Relaxed structures: Ti5Te4

In Ti5Te4, one Ti atom in 15 (12-fold site) was replaced by Ce or Gd. All runs used one cell of 27 atoms, in which the atoms and the lattice relaxed.

Ce substituting for Ti (12-fold site) in Ti5Te4 (I4/m), 1 in 15, relaxed in PBEsol:
{"group": "I4/m", "cell": {"a": 10.192, "c": 10.906}, "sites": [["Ce", "2a", 0, 0, 0], ["Te", "8h", 0.0594, 0.7009, 0], ["Te", "16i", 0.059, 0.7237, 0.3306], ["Ti", "4e", 0, 0, 0.3344], ["Ti", "8h", 0.1217, 0.1853, 0.5], ["Ti", "16i", 0.1242, 0.188, 0.1584]]}

Ce substituting for Ti (12-fold site) in Ti5Te4 (I4/m), 1 in 15, relaxed in r2SCAN:
{"group": "I4/m", "cell": {"a": 10.331, "c": 11.232}, "sites": [["Ce", "2a", 0, 0, 0], ["Te", "8h", 0.0662, 0.7035, 0], ["Te", "16i", 0.0661, 0.7285, 0.3304], ["Ti", "4e", 0, 0, 0.3318], ["Ti", "8h", 0.1131, 0.1828, 0.5], ["Ti", "16i", 0.1155, 0.1851, 0.1558]]}

Gd substituting for Ti (12-fold site) in Ti5Te4 (I4/m), 1 in 15, spin-polarized, relaxed in PBEsol:
{"group": "I4/m", "cell": {"a": 10.229, "c": 10.892}, "sites": [["Gd", "2a", 0, 0, 0], ["Te", "8h", 0.0583, 0.7093, 0], ["Te", "16i", 0.0556, 0.7222, 0.3323], ["Ti", "4e", 0, 0, 0.3324], ["Ti", "8h", 0.1246, 0.1858, 0.5], ["Ti", "16i", 0.1297, 0.1935, 0.1667]]}
